Relaxed structures: YAg4In

In YAg4In, a fraction x of the Ag atoms was replaced by Au. Every composition used one cell of 6 atoms with 4 of these sites, and the atoms and the lattice relaxed.

YAu4In (F-43m), unstable to distortion according to a learned potential, relaxed in LDA (GPAW) (doubtful):
{"group": "F-43m", "cell": {"a": 7.749}, "sites": [["Au", "16e", 0.1249, 0.1249, 0.3751], ["In", "4d", 0.25, 0.25, 0.75], ["Y", "4a", 0, 0, 0]]}
